Relaxed structures: Hf2TiS6

Sheets with different numbers of layers were taken from layered Hf2TiS6, stacked as in the bulk. Each sheet stands free in vacuum, and its atoms and in-plane lattice relaxed.

A sheet of Hf2TiS6 (C2/m), 1 layer, relaxed in PBE+D3(BJ) (GPAW):
9
Lattice="9.3685 -0.0009 0 -0.6716 3.4841 0 0 0 15.9572" pbc="T T F"
S 4.938 0.952 6.542
S 7.678 3.287 6.494
S 1.755 2.145 6.56
Ti 3.007 0.58 7.979
Hf -0.302 1.749 7.955
Hf 5.645 2.895 8.002
S 1.077 0.208 9.415
S 3.588 2.498 9.397
S 7.033 1.356 9.464
